Trigonal Sc2VAlO6 from first principles

The starting structure is a calculated one from the Alexandria database (agm004952006).

The geometry is from r2SCAN (VASP, 520 eV cutoff) under symmetry constraints. Single-point runs followed with LDA+U (GPAW; U = 6.2 eV on Ni 3d, U = 3.25 eV on V 3d). Values from the machine-learned potential SevenNet-l3i5 follow a separate relaxation.

Computing times, on virtual CPUs of a shared Intel Xeon server
Method | k-points | One run
r2SCAN (VASP) | 8×8×8 | not given
r2SCAN (GPAW) | 8×8×8 | 14 min on 8 CPUs
LDA+U (GPAW) | 8×8×8 | 4.7 min on 8 CPUs
mBEEF (VASP) | 8×8×8 | not given
HSE06 (VASP) | 4×4×4 | not given
SevenNet-l3i5 | n/a | 1.6 s on 1 CPU
One run is the wall time to compute the 10-atom cell from scratch, at fixed geometry with those k-points, plus any analysis of its bands, orbitals and charges, which differs between methods.

The density of states is a broadened average over interpolated bands, and can be 20% or more from the value at the Fermi level itself. The spins were started parallel, and another order may lie lower.

The crystal is trigonal (R3). Its primitive cell in extended XYZ format, in Å:
10
Lattice="2.5705 1.4841 4.5128 -2.5705 1.4841 4.5128 0 -2.9681 4.5128" pbc="T T T"
O -0.95 -1.266 5.248
O -0.621 1.456 5.248
O 1.571 -0.19 5.248
O 0.869 1.743 7.453
O 1.075 -1.624 7.453
O -1.944 -0.119 7.453
Al 0 0 10.683
Sc 0 0 0.016
Sc 0 0 6.781
V 0 0 3.925

Property | Method and value
Band gap (eV) | r2SCAN gives 0.00, LDA+U gives 2.15
Formation energy (eV/atom) | r2SCAN gives −3.381
Spin moment per atom (μB) | r2SCAN gives 0.20, LDA+U gives 0.20
Volume per atom (Å³) | r2SCAN gives 10.33, SevenNet-l3i5 gives 10.69
Density of states at E_F (states/eV per atom) | r2SCAN gives 0.62

It has no band gap in r2SCAN, and the states at the Fermi level are mainly V d. In GPAW, r2SCAN gives a band gap of 0.78 eV. PBEsol+DMFT in the program w2dynamics has no result, as its self-consistent loop didn't settle.

At 0 K, SevenNet-l3i5 finds it unstable against strain.